Relaxed structures: Bi4Si3O12

In Bi4Si3O12, one Bi atom in 8 was replaced by Ti or Sb. All runs used one cell of 38 atoms, in which the atoms and the lattice relaxed.

Bi4Si3O12 (I-43d), relaxed in HSE06 (our DFT code):
{"group": "I-43d", "cell": {"a": 10.357}, "sites": [["Bi", "16c", 0.087, 0.413, 0.587], ["O", "48e", 0.0383, 0.3832, 0.19], ["Si", "12b", 0, 0.25, 0.875]]}

Bi4Si3O12 (I-43d), relaxed in r2SCAN50 (our DFT code):
{"group": "I-43d", "cell": {"a": 10.234}, "sites": [["Bi", "16c", 0.0867, 0.4133, 0.5867], ["O", "48e", 0.0367, 0.3841, 0.1898], ["Si", "12b", 0, 0.25, 0.875]]}

Ti substituting for Bi in Bi4Si3O12 (I-43d), 1 in 8, spin-polarized, relaxed in HSE06 (our DFT code):
{"group": "R3", "cell": {"a": 14.492, "c": 8.952}, "sites": [["Bi", "3a", 0, 0, 0.6651], ["Bi", "9b", 0.0506, 0.2721, 0.2721], ["Bi", "9b", 0.054, 0.778, 0.7756], ["O", "9b", 0.0219, 0.8984, 0.3145], ["O", "9b", 0.0298, 0.1288, 0.8135], ["O", "9b", 0.0481, 0.6752, 0.0194], ["O", "9b", 0.0505, 0.3747, 0.5329], ["O", "9b", 0.1635, 0.0104, 0.0936], ["O", "9b", 0.1637, 0.4058, 0.0665], ["O", "9b", 0.1657, 0.7546, 0.5637], ["O", "9b", 0.1662, 0.6766, 0.2562], ["Si", "9b", 0.1655, 0.7077, 0.0822], ["Si", "9b", 0.1705, 0.4643, 0.5858], ["Ti", "3a", 0, 0, 0.2071]]}

Ti substituting for Bi in Bi4Si3O12 (I-43d), 1 in 8, spin-polarized, relaxed in PBEsol (GPAW):
{"group": "R3", "cell": {"a": 14.408, "c": 8.903}, "sites": [["Bi", "3a", 0, 0, 0.1567], ["Bi", "9b", 0.054, 0.6065, 0.9447], ["Bi", "9b", 0.0559, 0.2753, 0.7756], ["O", "9b", 0.0229, 0.8998, 0.8131], ["O", "9b", 0.0315, 0.13, 0.3103], ["O", "9b", 0.0459, 0.6728, 0.5148], ["O", "9b", 0.0499, 0.372, 0.0311], ["O", "9b", 0.1603, 0.0092, 0.5965], ["O", "9b", 0.1612, 0.4022, 0.5671], ["O", "9b", 0.1629, 0.7531, 0.0663], ["O", "9b", 0.1672, 0.6764, 0.7587], ["Si", "9b", 0.1647, 0.7077, 0.5823], ["Si", "9b", 0.1713, 0.4647, 0.0868], ["Ti", "3a", 0, 0, 0.7013]]}

Ti substituting for Bi in Bi4Si3O12 (I-43d), 1 in 8, spin-polarized, relaxed in r2SCAN (our DFT code):
{"group": "R3", "cell": {"a": 14.43, "c": 8.916}, "sites": [["Bi", "3a", 0, 0, 0.1592], ["Bi", "9b", 0.0543, 0.2744, 0.7741], ["Bi", "9b", 0.055, 0.6084, 0.9439], ["O", "9b", 0.0217, 0.8983, 0.8136], ["O", "9b", 0.0297, 0.1293, 0.311], ["O", "9b", 0.0474, 0.6749, 0.5186], ["O", "9b", 0.0507, 0.3731, 0.0337], ["O", "9b", 0.1618, 0.0093, 0.5941], ["O", "9b", 0.1629, 0.405, 0.5669], ["O", "9b", 0.1648, 0.7532, 0.0649], ["O", "9b", 0.1659, 0.6761, 0.7567], ["Si", "9b", 0.1651, 0.7078, 0.5823], ["Si", "9b", 0.1711, 0.4646, 0.0861], ["Ti", "3a", 0, 0, 0.703]]}

Ti substituting for Bi in Bi4Si3O12 (I-43d), 1 in 8, spin-polarized, relaxed in r2SCAN50 (our DFT code):
{"group": "R3", "cell": {"a": 14.29, "c": 8.853}, "sites": [["Bi", "3a", 0, 0, 0.1613], ["Bi", "9b", 0.051, 0.2711, 0.773], ["Bi", "9b", 0.0552, 0.7785, 0.276], ["O", "9b", 0.0234, 0.8991, 0.8162], ["O", "9b", 0.0289, 0.1269, 0.3116], ["O", "9b", 0.0473, 0.6756, 0.5221], ["O", "9b", 0.0501, 0.3756, 0.0357], ["O", "9b", 0.1607, 0.0096, 0.593], ["O", "9b", 0.1641, 0.4075, 0.5641], ["O", "9b", 0.1649, 0.6773, 0.7577], ["O", "9b", 0.1655, 0.7534, 0.062], ["Si", "9b", 0.1653, 0.7073, 0.5826], ["Si", "9b", 0.1714, 0.4653, 0.085], ["Ti", "3a", 0, 0, 0.7017]]}

Sb substituting for Bi in Bi4Si3O12 (I-43d), 1 in 8, relaxed in HSE06 (our DFT code):
{"group": "R3", "cell": {"a": 14.64, "c": 8.981}, "sites": [["Bi", "3a", 0, 0, 0.6785], ["Bi", "9b", 0.0506, 0.7746, 0.7726], ["Bi", "9b", 0.0509, 0.2773, 0.2732], ["O", "9b", 0.0232, 0.902, 0.3212], ["O", "9b", 0.0282, 0.13, 0.8209], ["O", "9b", 0.0508, 0.3696, 0.5246], ["O", "9b", 0.051, 0.6749, 0.0188], ["O", "9b", 0.1637, 0.4066, 0.0638], ["O", "9b", 0.1644, 0.7548, 0.5634], ["O", "9b", 0.1662, 0.4837, 0.761], ["O", "9b", 0.1678, 0.6798, 0.2571], ["Sb", "3a", 0, 0, 0.1892], ["Si", "9b", 0.1672, 0.4583, 0.5852], ["Si", "9b", 0.1681, 0.7093, 0.0822]]}

Sb substituting for Bi in Bi4Si3O12 (I-43d), 1 in 8, relaxed in PBEsol (GPAW):
{"group": "R3", "cell": {"a": 14.541, "c": 8.917}, "sites": [["Bi", "3a", 0, 0, 0.1687], ["Bi", "9b", 0.0536, 0.4437, 0.4439], ["Bi", "9b", 0.0541, 0.6096, 0.9421], ["O", "9b", 0.0262, 0.904, 0.8189], ["O", "9b", 0.0307, 0.131, 0.3192], ["O", "9b", 0.049, 0.6737, 0.5148], ["O", "9b", 0.0495, 0.3676, 0.0235], ["O", "9b", 0.1617, 0.4045, 0.565], ["O", "9b", 0.162, 0.7537, 0.0649], ["O", "9b", 0.1688, 0.4862, 0.2648], ["O", "9b", 0.1689, 0.6785, 0.7593], ["Sb", "3a", 0, 0, 0.6795], ["Si", "9b", 0.1675, 0.4586, 0.0859], ["Si", "9b", 0.1676, 0.7086, 0.5816]]}

Sb substituting for Bi in Bi4Si3O12 (I-43d), 1 in 8, relaxed in r2SCAN (our DFT code):
{"group": "R3", "cell": {"a": 14.57, "c": 8.933}, "sites": [["Bi", "3a", 0, 0, 0.1719], ["Bi", "9b", 0.054, 0.4425, 0.4425], ["Bi", "9b", 0.055, 0.7769, 0.2746], ["O", "9b", 0.0239, 0.9024, 0.8193], ["O", "9b", 0.0286, 0.1306, 0.3192], ["O", "9b", 0.0503, 0.6747, 0.518], ["O", "9b", 0.0504, 0.3683, 0.0255], ["O", "9b", 0.1633, 0.4066, 0.5645], ["O", "9b", 0.1638, 0.7538, 0.0644], ["O", "9b", 0.1664, 0.4847, 0.2622], ["O", "9b", 0.1676, 0.6785, 0.7574], ["Sb", "3a", 0, 0, 0.6833], ["Si", "9b", 0.1673, 0.4584, 0.0856], ["Si", "9b", 0.1679, 0.7089, 0.5818]]}

Sb substituting for Bi in Bi4Si3O12 (I-43d), 1 in 8, relaxed in r2SCAN50 (our DFT code):
{"group": "R3", "cell": {"a": 14.464, "c": 8.873}, "sites": [["Bi", "3a", 0, 0, 0.1776], ["Bi", "9b", 0.051, 0.775, 0.273], ["Bi", "9b", 0.0513, 0.2774, 0.7737], ["O", "9b", 0.0222, 0.9021, 0.8208], ["O", "9b", 0.0272, 0.1286, 0.3203], ["O", "9b", 0.0501, 0.3699, 0.0263], ["O", "9b", 0.0501, 0.6743, 0.5206], ["O", "9b", 0.1637, 0.4073, 0.5621], ["O", "9b", 0.1646, 0.7542, 0.0614], ["O", "9b", 0.1649, 0.4828, 0.2613], ["O", "9b", 0.1664, 0.6797, 0.7576], ["Sb", "3a", 0, 0, 0.6892], ["Si", "9b", 0.1673, 0.4585, 0.0851], ["Si", "9b", 0.1679, 0.7092, 0.5823]]}
